Relaxed structures: ZnSn2GeO4

In ZnSn2GeO4 at 2 GPa, every Zn atom was replaced by Cu or Cd. Each began in the structure of ZnSn2GeO4, and the atoms and the lattice relaxed at 2 GPa within its symmetry.

CuSn2GeO4 (Cm), at 2 GPa, spin-polarized, relaxed in rev-vdW-DF2 (VASP):
{"group": "Cm", "cell": {"a": 4.835, "b": 4.493, "c": 10.717, "beta": 100.77}, "sites": [["Cu", "2a", 0.4121, 0.5, 0.2654], ["Ge", "2a", 0.1721, 0, 0.7769], ["O", "2a", 0.0583, 0, 0.4465], ["O", "2a", 0.3042, 0.5, 0.8288], ["O", "2a", 0.3384, 0, 0.965], ["O", "2a", 0.4826, 0, 0.2862], ["Sn", "2a", 0.0188, 0.5, 0.4882], ["Sn", "2a", 0.2965, 0.5, 0.026]]}

CdSn2GeO4 (Cm), at 2 GPa, relaxed in rev-vdW-DF2 (VASP):
{"group": "Cm", "cell": {"a": 4.835, "b": 4.621, "c": 11.102, "beta": 98.93}, "sites": [["Cd", "2a", 0.4419, 0.5, 0.2662], ["Ge", "2a", 0.1823, 0, 0.767], ["O", "2a", 0.0473, 0, 0.4689], ["O", "2a", 0.3148, 0.5, 0.8194], ["O", "2a", 0.3399, 0, 0.9521], ["O", "2a", 0.4612, 0, 0.3019], ["Sn", "2a", 0.006, 0.5, 0.5031], ["Sn", "2a", 0.2897, 0.5, 0.0045]]}
